Relaxed structures: Co3NiMn4

In Co3NiMn4, every Mn atom was replaced by Al, Fe or Ru. Each began in the structure of Co3NiMn4, and the atoms and the lattice relaxed within its symmetry.

Co3NiMn4 (Im-3m), spin-polarized, relaxed in LDA (VASP):
{"group": "Im-3m", "cell": {"a": 5.573}, "sites": [["Co", "6b", 0, 0, 0.5], ["Mn", "8c", 0.25, 0.25, 0.25], ["Ni", "2a", 0, 0, 0]]}

Co3NiMn4 (Im-3m), spin-polarized, relaxed in mBEEF (VASP):
{"group": "Im-3m", "cell": {"a": 5.716}, "sites": [["Co", "6b", 0, 0, 0.5], ["Mn", "8c", 0.25, 0.25, 0.25], ["Ni", "2a", 0, 0, 0]]}

Co3NiMn4 (Im-3m), spin-polarized, relaxed in HSEsol (our DFT code):
{"group": "Im-3m", "cell": {"a": 5.803}, "sites": [["Co", "6b", 0, 0, 0.5], ["Mn", "8c", 0.25, 0.25, 0.25], ["Ni", "2a", 0, 0, 0]]}

Co3NiAl4 (Im-3m), spin-polarized, relaxed in r2SCAN (our DFT code):
{"group": "Im-3m", "cell": {"a": 5.688}, "sites": [["Al", "8c", 0.25, 0.25, 0.25], ["Co", "6b", 0, 0, 0.5], ["Ni", "2a", 0, 0, 0]]}

Co3NiAl4 (Im-3m), spin-polarized, relaxed in HSEsol (our DFT code) (doubtful):
{"group": "Im-3m", "cell": {"a": 5.694}, "sites": [["Al", "8c", 0.25, 0.25, 0.25], ["Co", "6b", 0, 0, 0.5], ["Ni", "2a", 0, 0, 0]]}

Co3NiAl4 (Im-3m), spin-polarized, relaxed in HSE06 (our DFT code) (doubtful):
{"group": "Im-3m", "cell": {"a": 5.757}, "sites": [["Al", "8c", 0.25, 0.25, 0.25], ["Co", "6b", 0, 0, 0.5], ["Ni", "2a", 0, 0, 0]]}

Co3NiFe4 (Im-3m), spin-polarized, relaxed in r2SCAN (our DFT code):
{"group": "Im-3m", "cell": {"a": 5.677}, "sites": [["Co", "6b", 0, 0, 0.5], ["Fe", "8c", 0.25, 0.25, 0.25], ["Ni", "2a", 0, 0, 0]]}

Co3NiFe4 (Im-3m), spin-polarized, relaxed in HSEsol (our DFT code):
{"group": "Im-3m", "cell": {"a": 5.695}, "sites": [["Co", "6b", 0, 0, 0.5], ["Fe", "8c", 0.25, 0.25, 0.25], ["Ni", "2a", 0, 0, 0]]}

Co3NiFe4 (Im-3m), spin-polarized, relaxed in HSE06 (our DFT code):
{"group": "Im-3m", "cell": {"a": 5.765}, "sites": [["Co", "6b", 0, 0, 0.5], ["Fe", "8c", 0.25, 0.25, 0.25], ["Ni", "2a", 0, 0, 0]]}

Co3NiRu4 (Im-3m), spin-polarized, unstable to distortion according to a learned potential, relaxed in PBEsol (our DFT code):
{"group": "Im-3m", "cell": {"a": 5.769}, "sites": [["Co", "6b", 0, 0, 0.5], ["Ni", "2a", 0, 0, 0], ["Ru", "8c", 0.25, 0.25, 0.25]]}

Co3NiRu4 (Im-3m), spin-polarized, unstable to distortion according to a learned potential, relaxed in LDA (VASP):
{"group": "Im-3m", "cell": {"a": 5.714}, "sites": [["Co", "6b", 0, 0, 0.5], ["Ni", "2a", 0, 0, 0], ["Ru", "8c", 0.25, 0.25, 0.25]]}

Co3NiRu4 (Im-3m), spin-polarized, unstable to distortion according to a learned potential, relaxed in mBEEF (VASP) (doubtful):
{"group": "Im-3m", "cell": {"a": 5.817}, "sites": [["Co", "6b", 0, 0, 0.5], ["Ni", "2a", 0, 0, 0], ["Ru", "8c", 0.25, 0.25, 0.25]]}

Co3NiRu4 (Im-3m), spin-polarized, unstable to distortion according to a learned potential, relaxed in HSEsol (our DFT code) (doubtful):
{"group": "Im-3m", "cell": {"a": 5.902}, "sites": [["Co", "6b", 0, 0, 0.5], ["Ni", "2a", 0, 0, 0], ["Ru", "8c", 0.25, 0.25, 0.25]]}

Co3NiRu4 (Im-3m), spin-polarized, unstable to distortion according to a learned potential, relaxed in HSE06 (our DFT code) (doubtful):
{"group": "Im-3m", "cell": {"a": 5.959}, "sites": [["Co", "6b", 0, 0, 0.5], ["Ni", "2a", 0, 0, 0], ["Ru", "8c", 0.25, 0.25, 0.25]]}

Co3NiRu4 (Im-3m), held on the lattice of Co3NiMn4, spin-polarized, relaxed in r2SCAN (our DFT code):
{"group": "Im-3m", "cell": {"a": 5.722}, "sites": [["Co", "6b", 0, 0, 0.5], ["Ni", "2a", 0, 0, 0], ["Ru", "8c", 0.25, 0.25, 0.25]]}

Co3NiRu4 (Im-3m), held on the lattice of Co3NiMn4, spin-polarized, relaxed in PBEsol (our DFT code):
{"group": "Im-3m", "cell": {"a": 5.656}, "sites": [["Co", "6b", 0, 0, 0.5], ["Ni", "2a", 0, 0, 0], ["Ru", "8c", 0.25, 0.25, 0.25]]}

Co3NiRu4 (Im-3m), held on the lattice of Co3NiMn4, spin-polarized, relaxed in HSEsol (our DFT code) (doubtful):
{"group": "Im-3m", "cell": {"a": 5.803}, "sites": [["Co", "6b", 0, 0, 0.5], ["Ni", "2a", 0, 0, 0], ["Ru", "8c", 0.25, 0.25, 0.25]]}

Co3NiRu4 (Im-3m), held on the lattice of Co3NiMn4, spin-polarized, relaxed in HSE06 (our DFT code) (doubtful):
{"group": "Im-3m", "cell": {"a": 5.911}, "sites": [["Co", "6b", 0, 0, 0.5], ["Ni", "2a", 0, 0, 0], ["Ru", "8c", 0.25, 0.25, 0.25]]}
